Magnetic moments of BaCu3V4O12 (R-3)

The starting structure is that of SrFe4Cu3O12 (R-3), with Fe replaced by V, and Sr replaced by Ba.

VASP relaxed the atoms and the lattice in PBE+U, with PBE PAW potentials (O, V_pv, Cu, Ba_sv_GW), a 520 eV cutoff, Gaussian smearing of 0.05 eV, U = 3.25 eV on V d and 4×4×4 k-points along the computed cell's own vectors. r2SCAN was run once at that geometry, with no U, from the same starting spins. The spins are collinear and spin–orbit coupling is left out, so no moment has an orbital part. An atom's moment is the part within a sphere round it, so the atoms' moments needn't add up to the cell's. In a test, such moments on V to Ni lay typically 0.2 to 0.4 μB from measured ordered moments. In a test, a search of spin orders like the one below ended with antiparallel spins for three in four known antiferromagnets, and with parallel ones for seven in eight ferromagnets.

Computing times, on virtual CPUs of a shared Intel Xeon server
Method | k-points | Work | Runs | Total CPU time
PBE+U (VASP) | 4×4×4 | 1 cell of 20 atoms, relaxed | 11 | 6.1 h
r2SCAN (VASP) | 4×4×4 | 1 cell of 20 atoms, fixed geometry | 1 | 35 min
A total includes any relaxation, mostly from another method's geometry, and further runs for band edges, spin states, other properties or references, whose cells and meshes can differ.

In a metal, r2SCAN tends to overstate moments. The PBE+U formation energy is against the pure elements, each relaxed by the same method but with no U on V. It includes the fitted corrections of Wang et al. (2021) that the Materials Project uses: −0.687 eV for each O and −1.700 eV for each V. In a test on known compounds, such values lay typically 0.05 eV per atom from measured enthalpies, and over 0.18 in one case of ten. It doesn't show whether the crystal is stable against other compounds.

The crystal is trigonal, R-3 (No. 148, hexagonal axes), with a = 10.622 Å, c = 6.488 Å. These and the sites are of the conventional cell, and the computed one has 20 atoms.

Element | Site | Position | Spin moment in PBE+U (μB) | Spin moment in r2SCAN (μB)
O | 18f | 0.0463, 0.2708, 0.0713 | −0.11 | −0.12
O | 18f | 0.1601, 0.1413, 0.3302 | −0.11 | −0.10
V | 9d | 0, 1/2, 1/2 | 1.05 | 1.05
V | 3b | 0, 0, 1/2 | 0.57 | 0.61
Cu | 9e | 0, 1/2, 0 | −0.48 | −0.52
Ba | 3a | 0, 0, 0 | 0.00 | 0.00

Net spin moment of the 20-atom cell: PBE+U gives 1.00 μB, r2SCAN gives 1.00 μB
Formation energy: PBE+U gives −2.040 eV/atom
Volume: PBE+U gives 10.56 Å³ per atom

In PBE+U the state given has antiparallel spins that don't cancel, and no gap or one of under 0.1 eV. Its spins started with sizes of 3 μB on V and 1 μB on Cu. The crystal was first relaxed from a start with parallel spins, and two other patterns of signs were then tried at that geometry. The lower lay 16 meV per atom of Cu or V below the first state, so it was relaxed in its turn and is the one given. The first had parallel spins, with a net moment of 6.85 μB for this cell. An order that wasn't tried may lie lower. The relaxation kept the symmetry of the atoms and their starting spins. Any distortions of under 0.02 Å were then averaged out.